Relaxed structures: Sc5AlN6

In Sc5AlN6, a fraction x of the Sc atoms was replaced by In. Every composition used one cell of 12 atoms with 5 of these sites, and the atoms and the lattice relaxed.

Sc2In3AlN6 (P2/m), relaxed in r2SCAN (VASP):
{"group": "P2/m", "cell": {"a": 5.548, "b": 3.207, "c": 7.835, "beta": 90.16}, "sites": [["Al", "1b", 0, 0.5, 0], ["In", "1d", 0.5, 0, 0], ["In", "2m", 0.1664, 0, 0.6706], ["N", "1f", 0, 0.5, 0.5], ["N", "1g", 0.5, 0, 0.5], ["N", "2m", 0.1611, 0, 0.1577], ["N", "2n", 0.3094, 0.5, 0.8449], ["Sc", "2n", 0.3268, 0.5, 0.33]]}

Sc2In3AlN6 (P2/m), relaxed in PBEsol (VASP):
{"group": "P2/m", "cell": {"a": 5.532, "b": 3.195, "c": 7.806, "beta": 90.26}, "sites": [["Al", "1b", 0, 0.5, 0], ["In", "1d", 0.5, 0, 0], ["In", "2m", 0.167, 0, 0.6701], ["N", "1f", 0, 0.5, 0.5], ["N", "1g", 0.5, 0, 0.5], ["N", "2m", 0.1621, 0, 0.1588], ["N", "2n", 0.3088, 0.5, 0.8451], ["Sc", "2n", 0.3261, 0.5, 0.3302]]}

ScIn4AlN6 (Pm), relaxed in PBEsol (VASP):
{"group": "Pm", "cell": {"a": 5.559, "b": 3.214, "c": 7.855, "beta": 90.08}, "sites": [["Al", "1b", 0.999, 0.5, 0.0032], ["In", "1a", 0.1639, 0, 0.6713], ["In", "1a", 0.5009, 0, 0.0013], ["In", "1a", 0.8344, 0, 0.3287], ["In", "1b", 0.6667, 0.5, 0.6683], ["N", "1a", 0.1615, 0, 0.1574], ["N", "1a", 0.4924, 0, 0.4922], ["N", "1a", 0.8475, 0, 0.8503], ["N", "1b", 0.0029, 0.5, 0.4981], ["N", "1b", 0.3143, 0.5, 0.8435], ["N", "1b", 0.6895, 0.5, 0.1566], ["Sc", "1b", 0.327, 0.5, 0.3291]]}

In5AlN6 (P2/m), relaxed in r2SCAN (VASP):
{"group": "P2/m", "cell": {"a": 5.607, "b": 3.229, "c": 7.931, "beta": 90.04}, "sites": [["Al", "1b", 0, 0.5, 0], ["In", "1d", 0.5, 0, 0], ["In", "2m", 0.1645, 0, 0.3286], ["In", "2n", 0.3309, 0.5, 0.6716], ["N", "1f", 0, 0.5, 0.5], ["N", "1g", 0.5, 0, 0.5], ["N", "2m", 0.1531, 0, 0.8502], ["N", "2n", 0.313, 0.5, 0.1562]]}

In5AlN6 (P2/m), relaxed in PBEsol (VASP):
{"group": "P2/m", "cell": {"a": 5.596, "b": 3.223, "c": 7.914, "beta": 90.02}, "sites": [["Al", "1b", 0, 0.5, 0], ["In", "1d", 0.5, 0, 0], ["In", "2m", 0.1648, 0, 0.3289], ["In", "2n", 0.3308, 0.5, 0.6719], ["N", "1f", 0, 0.5, 0.5], ["N", "1g", 0.5, 0, 0.5], ["N", "2m", 0.1529, 0, 0.8502], ["N", "2n", 0.3128, 0.5, 0.1561]]}
